Crystal record: Ru2CoPtNi2Al6 (I4mm)

Ru2CoPtNi2Al6 was derived from RuPtNiAl3 (P4mm; itself made from NiAl by substitution) by replacing 50% of the Pt by Co in an ordered pattern.

How was it computed?
The geometry is from r2SCAN (our DFT code, 500 eV cutoff) under symmetry constraints. Values from the hybrid HSE06 (our DFT code) and PBEsol (our DFT code) follow a separate relaxation.

Computing times, on virtual CPUs of a shared AMD EPYC server
Method | k-points | One run
r2SCAN (our DFT code) | 8×8×8 | 1.8 min on 2 CPUs
PBEsol (our DFT code) | 8×8×8 | 2 min on 1 CPU
SCAN (VASP) | 8×8×8 | not given
HSE06 (our DFT code) | 8×8×8 | 1.9 min on 16 CPUs
One run is the wall time to compute the 12-atom cell from scratch, at fixed geometry with those k-points, plus any analysis of its bands, orbitals and charges, which differs between methods.

r2SCAN tends to overstate a metal's moments. HSE06 tends to make a metal's bands too wide and its moments too large, so a GGA is often nearer to measurement. Bulk Ru2CoPtNi2Al6 was computed with parallel spins. At its relaxed geometry under PBEsol, the lower of two antiparallel starts ends within 15 meV per magnetic atom, so the true order is left open. That test may not hold for r2SCAN, which finds much larger moments.

Where are the atoms?
Tetragonal, I4mm (No. 107), with a = 4.220 Å, c = 17.162 Å
Al 4b (0, 1/2, 0.0872), 4b (0, 1/2, 0.2491), 4b (0, 1/2, 0.4136)
Ni 2a (0, 0, 0.1647), 2a (0, 0, 0.6660)
Ru 2a (0, 0, 0.3304), 2a (0, 0, 0.8315)
Co 2a (0, 0, 0.0041)
Pt 2a (0, 0, 0.5035)

What does the calculation predict?
Property | Method and value
Formation energy (eV/atom) | r2SCAN gives −0.769, HSE06 gives −0.885, PBEsol gives −0.722
Spin moment per atom (μB) | r2SCAN gives 0.06, HSE06 gives 0.06, PBEsol gives 0.03
Volume per atom (Å³) | r2SCAN gives 12.73, HSE06 gives 12.77, PBEsol gives 12.62
Bulk modulus (GPa) | PBEsol gives 193

It has no band gap in r2SCAN. It has none in HSE06 either.

What is known of its stability?
At 0 K, r2SCAN finds no imaginary vibration at the zone centre. Its r2SCAN energy of mixing from RuPtNiAl3 and RuCoNiAl3 in the P4mm structure is −17 meV/atom.